Relaxed structures: NdH2O2Cl

One point defect at a time was put into NdH2O2Cl: O vacancy (site 1 of 2); Cl vacancy; Cl interstitial. The perfect cell has 24 atoms. Its lattice was held, and the atoms relaxed.

NdH2O2Cl (P21/m), spin-polarized, relaxed in r2SCAN (VASP):
{"group": "P2_1/m", "cell": {"a": 6.165, "b": 3.874, "c": 6.81, "beta": 112.65}, "sites": [["Cl", "2e", 0.2563, 0.25, 0.0555], ["H", "2e", 0.1992, 0.75, 0.8055], ["H", "2e", 0.3825, 0.25, 0.717], ["Nd", "2e", 0.1893, 0.75, 0.3655], ["O", "2e", 0.0738, 0.75, 0.6653], ["O", "2e", 0.3977, 0.25, 0.5805]]}
